Triclinic RbCdSbBr5Cl from first principles

RbCdSbBr5Cl was modelled from RbCdSbCl6 (P312) by replacing 83.3% of the Cl by Br in an ordered pattern.

How was it computed?
VASP relaxed the cell in r2SCAN, with PBE PAW potentials (Cl, Br, Rb_sv, Cd, Sb), a 450 eV cutoff, Gaussian smearing of 0.02 eV. That geometry also served for the hybrid HSE06 (VASP). A copy was also relaxed with PBEsol (VASP).

Computing times, on virtual CPUs of a shared Intel Xeon server
Method | k-points | One run
r2SCAN (VASP) | 4×4×3 | 3.6 min on 2 CPUs
PBEsol (VASP) | 4×4×3 | 3.5 min on 1 CPU
rSCAN (VASP) | 4×4×3 | 8.9 min on 1 CPU
DD-r2SCANH (VASP) | 2×2×2 | 2.6 min on 4 CPUs
HSE06 (VASP) | 2×2×2 | 2 min on 4 CPUs
HSE06+BSE (VASP) | 4×4×4 | 66 min on 16 CPUs
One run is the wall time to compute the 9-atom cell from scratch, at fixed geometry with those k-points, plus any analysis of its bands, orbitals and charges, which differs between methods. One run of DD-r2SCANH (VASP) leaves out the run for its permittivity. The time of a method with +BSE in its name includes its semilocal bands and screening, but not the run whose gap it borrows.

Spin-orbit coupling is left out of the properties listed below, though the crystal holds Sb. The formation energy's elemental references include the Br2 molecule.

Where are the atoms?
The crystal is triclinic (P1). Its primitive cell in fractional coordinates:
a, b, c = 7.115, 7.131, 7.476 Å; α, β, γ = 88.73°, 88.59°, 118.48°
Br 0.0232 0.4033 0.2711
Br 0.3988 0.0146 0.2718
Br 0.6296 0.9822 0.7112
Br 0.3473 0.3501 0.7117
Br 0.9913 0.6361 0.7109
Cl 0.6269 0.6245 0.3012
Rb 0.9799 0.9821 0.0234
Cd 0.3339 0.6712 0.5008
Sb 0.6692 0.3359 0.4979

What does the calculation predict?
Method | Band gap (eV) | Formation energy (eV/atom) | Volume per atom (Å³) | Bulk modulus (GPa)
r2SCAN | 3.32 | −1.257 | 37.00 | 13
HSE06 | 3.83 | n/a | n/a | n/a
PBEsol | 2.99 | −1.122 | 36.25 | 12

In r2SCAN the gap is nearly direct; the valence edge is mainly Br p and Sb s; the conduction edge is mainly Sb p and Br p. The hybrid DD-r2SCANH in the program VASP disagrees on the band gap, giving 4.84 eV. Excitons were added by the Bethe-Salpeter equation (HSE06+BSE, in VASP), on PBEsol bands moved rigidly to the gap of HSE06. In tests, such excitons' binding energies lay up to 35% above those of published calculations. The ions are held still. In a polar crystal their screening weakens the real binding, at times severalfold if it is well under 1 eV. The equation's k-mesh and limited bands can put its refractive index 5% off, or 10% near the absorption edge. HSE06's gap is often 1 to 3 eV too narrow in a wide-gap crystal, and about 1 eV in a thin film, which puts the excitons too low by as much, and an index up to 15% too high. In HSE06+BSE, the lowest direct exciton's binding energy is 0.85 eV, the lowest bright exciton's energy is 3.01 eV and the mean refractive index at 589 nm is 2.29. The binding energy counts from the smallest direct gap, and that exciton is bright.

What is known of its stability?
At 0 K, PBEsol finds a vibration that is very soft or unstable.